Computed properties of BaCa3P4As4 (Cm)

This crystal was built from BaSbAs (P21/m) by replacing Sb by P, then replacing 75% of the Ba by Ca in an ordered pattern.

We optimised the atoms and lattice with plane-wave PBEsol in our DFT code, keeping the symmetry. For comparison we relaxed it with the machine-learned potential MACE-MPA-0 and r2SCAN (our DFT code).

Computing times, on virtual CPUs of a shared AMD EPYC server
Method | k-points | One run
PBEsol (our DFT code) | 6×6×4 | 2 min on 1 CPU
r2SCAN (our DFT code) | 6×6×4 | 1.8 min on 1 CPU
HSE06 (VASP) | 6×6×4 | not given
MACE-MPA-0 | n/a | under 1 s on 1 CPU
One run is the wall time to compute the 12-atom cell from scratch, at fixed geometry with those k-points, plus any analysis of its bands, orbitals and charges, which differs between methods. HSE06 (VASP) takes its exact exchange from every second k-point along each axis.

The formation energy's elemental references include orthorhombic P.

data_BaCa3P4As4
_symmetry_space_group_name_H-M 'Cm'
_symmetry_Int_Tables_number 8
_cell_length_a 9.203
_cell_length_b 7.393
_cell_length_c 8.382
_cell_angle_alpha 90
_cell_angle_beta 109.32
_cell_angle_gamma 90
loop_
_atom_site_label
_atom_site_fract_x
_atom_site_fract_y
_atom_site_fract_z
As1 0.0726 0.2435 0.9123
As2 0.6787 0 0.1189
As3 0.1871 0 0.1273
P1 0.2952 0.2483 0.455
P2 0.9434 0 0.5193
P3 0.4553 0 0.5085
Ca1 0.4737 0.2524 0.2347
Ca2 0.7699 0 0.7565
Ba1 0.2825 0 0.7655

At 0 K, PBEsol finds no imaginary vibration at the zone centre. Its PBEsol energy of mixing from BaPAs and CaPAs in the P21/m structure is +30 meV/atom.

Property | Method and value
Formation energy (eV/atom) | PBEsol gives −0.731, MACE-MPA-0 gives −0.692, r2SCAN gives −0.825
Volume per atom (Å³) | PBEsol gives 22.43, MACE-MPA-0 gives 23.72, r2SCAN gives 23.55
Bulk modulus (GPa) | MACE-MPA-0 gives 45, r2SCAN gives 50
Shear modulus (GPa) | MACE-MPA-0 gives 20, r2SCAN gives 27

It has no band gap in PBEsol. It has none in HSE06 either.